Relaxed structures: In2HgTe2

One point defect at a time was put into In2HgTe2: Te-on-In antisite (next to 6 Te); Te vacancy (6-fold site); Te interstitial. The perfect cell has 30 atoms. Its lattice was held, and the atoms relaxed.

In2HgTe2 (P-1), relaxed in PBEsol:
{"group": "P-1", "cell": {"a": 4.256, "b": 6.099, "c": 11.514, "alpha": 96.24, "beta": 90.03, "gamma": 90.03}, "sites": [["Hg", "2i", 0.2504, 0.1825, 0.0436], ["In", "2i", 0.2491, 0.806, 0.779], ["In", "2i", 0.2492, 0.7293, 0.3853], ["Te", "2i", 0.2506, 0.2326, 0.4093], ["Te", "2i", 0.2515, 0.31, 0.7982]]}

A neutral Te-on-In antisite (next to 6 Te) in In2HgTe2 (P-1), 30-atom cell, relaxed in PBEsol:
30
Lattice="-6.0966 4.2539 0.1055 6.1001 8.5127 -0.1015 1.0541 -4.2588 -11.4672" pbc="T T T"
Hg 2.071 -1.137 -10.997
Hg 2.124 3.214 -10.986
Hg 2.13 7.508 -10.972
Te -1.04 5.306 -9.177
Te 5.049 5.41 -9.208
Te -1.031 1.014 -9.08
In 2.037 1.043 -8.999
In 1.996 5.334 -8.965
In -4.089 1.068 -8.814
In -1.056 7.425 -7.071
In -0.955 3.229 -7.037
Te -0.992 -1.047 -6.937
Te 2.035 3.18 -6.813
Te 1.857 7.437 -6.803
Te -3.868 3.213 -6.707
Te 5.074 5.316 -4.801
Te -0.954 1.091 -4.664
Te -0.984 5.32 -4.638
In 2.059 9.561 -4.469
In 2.08 1.046 -4.409
In 2.04 5.302 -4.425
In 5.148 7.44 -2.676
In -0.966 3.196 -2.455
In -0.951 7.444 -2.485
Te 2.12 7.443 -2.354
Te 2.108 3.172 -2.333
Te -4.022 3.15 -2.233
Hg -1.192 0.972 -0.483
Hg -0.984 9.632 -0.508
Hg -0.985 5.335 -0.449

A neutral Te-on-In antisite (next to 6 Te) in In2HgTe2 (P-1), 30-atom cell, relaxed in r2SCAN:
30
Lattice="-6.1549 4.31 0.0206 6.1586 8.6252 -0.0162 0.8998 -4.3153 -11.7287" pbc="T T T"
Hg 2.066 -1.139 -11.197
Hg 2.002 3.246 -11.187
Hg 2.027 7.616 -11.188
Te -1.096 5.377 -9.331
Te 5.054 5.506 -9.261
Te -1.07 1.001 -9.209
In 2.023 1.042 -9.158
In 1.961 5.426 -9.161
In -4.167 1.085 -9.064
In -1.008 3.272 -7.189
In -1.16 7.53 -7.233
Te -1.08 -1.057 -7.139
Te 1.989 3.234 -6.972
Te 1.723 7.532 -6.964
Te -3.898 3.251 -6.94
Te -1.052 1.092 -4.78
Te 5.014 5.386 -4.838
Te -1.082 5.383 -4.73
In 1.977 9.688 -4.582
In 2.003 1.051 -4.503
In 1.961 5.383 -4.504
In 5.067 7.527 -2.707
In -1.084 7.56 -2.585
In -1.11 3.219 -2.546
Te 2.022 7.553 -2.452
Te -4.205 3.191 -2.417
Te 2 3.208 -2.425
Hg -1.095 9.775 -0.565
Hg -1.226 0.959 -0.523
Hg -1.004 5.401 -0.514

A neutral Te vacancy (6-fold site) in In2HgTe2 (P-1), 30-atom cell, relaxed in PBEsol:
29
Lattice="-6.0966 4.2539 0.1055 6.1001 8.5127 -0.1015 1.0541 -4.2588 -11.4672" pbc="T T T"
Hg 2.06 -1.318 -10.962
Hg 2.327 3.364 -10.816
Hg 2.273 6.997 -10.791
Te 4.63 5.222 -9.437
Te -1.118 0.971 -9.244
In 2.129 1.011 -9.084
Te -0.788 5.218 -9.121
In -4.331 0.762 -8.834
In 1.926 6.226 -7.612
In -1.071 -1.152 -7.166
In -1.039 3.029 -7.154
In -1.047 7.465 -7.097
Te 2.023 3.107 -6.896
Te -4.128 3.076 -6.805
Te 5.175 5.297 -4.854
Te -1.027 5.243 -4.753
Te -1.032 0.99 -4.75
In 2.046 1.209 -4.528
In 2.059 5.478 -4.509
In 2.085 9.832 -4.344
In -0.963 7.404 -2.628
In 5.121 7.389 -2.642
In -0.963 3.156 -2.548
Te 2.131 3.356 -2.429
Te 2.097 7.605 -2.407
Te -4.039 3.415 -2.231
Hg -1.065 0.962 -0.496
Hg -0.784 5.374 -0.506
Hg -0.869 9.485 -0.509
